Relaxed structures: LuPb2AsO6

In LuPb2AsO6, every O atom was replaced by S or Se. Each began in the structure of LuPb2AsO6, and the atoms and the lattice relaxed within its symmetry.

LuPb2AsO6 (P4/mmm), unstable to distortion according to a learned potential, relaxed in PBE (CP2K):
{"group": "P4/mmm", "cell": {"a": 4.195, "c": 7.963}, "sites": [["As", "1a", 0, 0, 0], ["Lu", "1b", 0, 0, 0.5], ["O", "2e", 0, 0.5, 0.5], ["O", "2f", 0, 0.5, 0], ["O", "2g", 0, 0, 0.223], ["Pb", "2h", 0.5, 0.5, 0.2515]]}

LuPb2AsS6 (P4/mmm), unstable to distortion according to a learned potential, relaxed in PBEsol (VASP):
{"group": "P4/mmm", "cell": {"a": 4.916, "c": 9.879}, "sites": [["As", "1a", 0, 0, 0], ["Lu", "1b", 0, 0, 0.5], ["Pb", "2h", 0.5, 0.5, 0.205], ["S", "2e", 0, 0.5, 0.5], ["S", "2f", 0, 0.5, 0], ["S", "2g", 0, 0, 0.2394]]}

LuPb2AsS6 (P4/mmm), unstable to distortion according to a learned potential, relaxed in PBE (CP2K):
{"group": "P4/mmm", "cell": {"a": 5.001, "c": 10.118}, "sites": [["As", "1a", 0, 0, 0], ["Lu", "1b", 0, 0, 0.5], ["Pb", "2h", 0.5, 0.5, 0.201], ["S", "2e", 0, 0.5, 0.5], ["S", "2f", 0, 0.5, 0], ["S", "2g", 0, 0, 0.2406]]}

LuPb2AsSe6 (P4/mmm), unstable to distortion according to a learned potential, relaxed in PBEsol (VASP):
{"group": "P4/mmm", "cell": {"a": 5.147, "c": 10.476}, "sites": [["As", "1a", 0, 0, 0], ["Lu", "1b", 0, 0, 0.5], ["Pb", "2h", 0.5, 0.5, 0.1936], ["Se", "2e", 0, 0.5, 0.5], ["Se", "2f", 0, 0.5, 0], ["Se", "2g", 0, 0, 0.242]]}

LuPb2AsSe6 (P4/mmm), unstable to distortion according to a learned potential, relaxed in PBE (CP2K):
{"group": "P4/mmm", "cell": {"a": 5.25, "c": 10.726}, "sites": [["As", "1a", 0, 0, 0], ["Lu", "1b", 0, 0, 0.5], ["Pb", "2h", 0.5, 0.5, 0.1907], ["Se", "2e", 0, 0.5, 0.5], ["Se", "2f", 0, 0.5, 0], ["Se", "2g", 0, 0, 0.2419]]}
